Monoclinic PdPtNi2Ge2 from first principles

This crystal was derived from PdNiGe (P4/nmm) by making a 2 + 2 superlattice of Pd and Pt (100) planes.

We optimised the atoms and lattice with plane-wave r2SCAN in VASP, keeping the symmetry. For comparison we relaxed it with PBEsol (VASP) and the machine-learned potential PET-OMat-S.

Computing times, on virtual CPUs of a shared Intel Xeon server
Method | k-points | One run
r2SCAN (VASP) | 9×5×4 | not given
r2SCAN (GPAW) | 9×5×4 | 7.9 min on 8 CPUs
PBEsol (VASP) | 9×5×4 | not given
LAK (VASP) | 9×5×4 | not given
r2SCAN-L (VASP) | 9×5×4 | not given
PET-OMat-S | n/a | under 1 s on 1 CPU
One run is the wall time to compute the 12-atom cell from scratch, at fixed geometry with those k-points, plus any analysis of its bands, orbitals and charges, which differs between methods.

The properties listed below are for a state with no moment on Ni. The density of states is a broadened average over interpolated bands, and can be 20% or more from the value at the Fermi level itself.

Monoclinic, P21/m (No. 11), with a = 6.189 Å, b = 3.637 Å, c = 7.221 Å, β = 90.1°
Ni 2e (0.997, 1/4, 0.126), 2e (0.004, 1/4, 0.624)
Ge 2e (0.752, 1/4, 0.376), 2e (0.243, 3/4, 0.127)
Pt 2e (0.357, 1/4, 0.371)
Pd 2e (0.361, 1/4, 0.878)

Formation energy (eV/atom): r2SCAN gives −0.423, PBEsol gives −0.467, PET-OMat-S gives −0.423
Volume per atom (Å³): r2SCAN gives 13.54, PBEsol gives 13.35, PET-OMat-S gives 13.88
Bulk modulus (GPa): PET-OMat-S gives 171
Density of states within 0.4 eV of E_F (states/eV per atom): r2SCAN gives 0.23, PBEsol gives 0.25

It has no band gap in r2SCAN.

At 0 K, PET-OMat-S finds no imaginary vibration in a supercell of 48 atoms.